Relaxed structures: Fe7Ni3

Films of Fe7Ni3 with (100) faces were cut to different thicknesses. Each has the bulk's composition, and bare surfaces. Indices refer to the conventional cell of the ordered crystal (C2/m). On the cubic axes of the simpler crystal in which Fe and Ni aren't told apart, (100) is of the type {110}. The in-plane lattice was held at the bulk's, and all atoms relaxed.

The (100) surface of Fe7Ni3 (C2/m), 6.3 Å film, spin-polarized, relaxed in PBEsol:
10
Lattice="3.4517 0 0 0 4.9801 0 0 0 18.0384" pbc="T T F"
Fe 1.726 3.706 6.501
Ni 1.726 1.216 6.579
Fe 0 2.47 7.707
Fe 0 4.941 7.707
Fe 1.726 1.216 9.019
Ni 1.726 3.706 9.019
Fe 0 2.47 10.331
Fe 0 4.941 10.331
Ni 1.726 1.216 11.459
Fe 1.726 3.706 11.538

The (100) surface of Fe7Ni3 (C2/m), 12.6 Å film, spin-polarized, relaxed in PBEsol:
20
Lattice="3.4517 0 0 0 4.9801 0 0 0 24.3135" pbc="T T F"
Fe 1.726 3.729 6.501
Ni 1.726 1.249 6.564
Fe 0 2.49 7.716
Fe 0 4.967 7.672
Fe 1.726 1.258 9.003
Ni 1.726 3.745 8.993
Fe 0 0.006 10.234
Fe 0 2.501 10.309
Ni 1.726 1.225 11.534
Fe 1.726 3.704 11.541
Ni 0 2.422 12.78
Fe 0 4.923 12.773
Fe 1.726 1.146 14.004
Fe 1.726 3.641 14.08
Fe 0 2.389 15.31
Ni 0 4.882 15.32
Fe 1.726 1.156 16.598
Fe 1.726 3.66 16.641
Ni 0 2.398 17.749
Fe 0 4.898 17.813

The (100) surface of Fe7Ni3 (C2/m), 18.8 Å film, spin-polarized, relaxed in PBEsol:
30
Lattice="3.4517 0 0 0 4.9801 0 0 0 30.5885" pbc="T T F"
Fe 1.726 3.719 6.502
Ni 1.726 1.238 6.563
Fe 0 2.482 7.711
Fe 0 4.959 7.676
Fe 1.726 1.248 9.003
Ni 1.726 3.733 8.994
Fe 0 4.972 10.239
Fe 0 2.489 10.306
Ni 1.726 1.215 11.535
Fe 1.726 3.695 11.543
Ni 0 2.42 12.776
Fe 0 4.92 12.78
Fe 1.726 1.159 13.996
Fe 1.726 3.65 14.08
Fe 0 2.431 15.294
Ni 0 4.921 15.294
Fe 1.726 1.212 16.509
Fe 1.726 3.703 16.593
Ni 0 2.443 17.812
Fe 0 4.923 17.809
Fe 1.726 1.168 19.045
Ni 1.726 3.647 19.053
Fe 0 2.373 20.282
Fe 0 4.87 20.35
Ni 1.726 1.129 21.595
Fe 1.726 3.614 21.585
Fe 0 2.381 22.878
Fe 0 4.884 22.912
Ni 1.726 3.625 24.026
Fe 1.726 1.144 24.086
